Crystal record: ReWS3Te (P3m1)

ReWS3Te was modelled from TaWS3Te (P3m1; itself made from WS2 by substitution) by replacing Ta by Re.

How was it computed?
We optimised the atoms and lattice with plane-wave rev-vdW-DF2 in VASP, keeping the symmetry.

Computing times, on virtual CPUs of a shared server
Method | k-points | One run
rev-vdW-DF2 (VASP) | 12×12×3 | 3 min on 1 CPU
r2SCAN+rVV10 (VASP) | 12×12×3 | 8.5 min on 1 CPU
One run is the wall time to compute the 6-atom cell from scratch, at fixed geometry with those k-points, plus any analysis of its bands, orbitals and charges, which differs between methods.

A machine-learned potential finds that this structure, once disturbed, distorts and gains at least 32 meV per atom. The density of states is a broadened average over interpolated bands, and can be 20% or more from the value at the Fermi level itself. The formation energy's elemental references include the S8 molecule.

Where are the atoms?
The crystal is trigonal (P3m1). Its primitive cell in JSON:
{"lattice_angstrom": [[1.6584, -2.8725, 0.0], [-3.3168, 0.0, 0.0], [0.0, 0.0, -12.5002]], "species": ["S", "S", "S", "Te", "Re", "W"], "fractional": [[0.6667, 0.3333, 0.873], [0.3333, 0.6667, 0.1116], [0.6667, 0.3333, 0.6408], [0.3333, 0.6667, 0.3863], [0.3333, 0.6667, 0.7567], [0.6667, 0.3333, 0.2315]]}

What does the calculation predict?
Property | rev-vdW-DF2
Formation energy (eV/atom) | −0.408
Volume per atom (Å³) | 19.85
Density of states at E_F (states/eV per atom) | 0.43

It has no band gap in rev-vdW-DF2, and the states at the Fermi level are mainly Re d.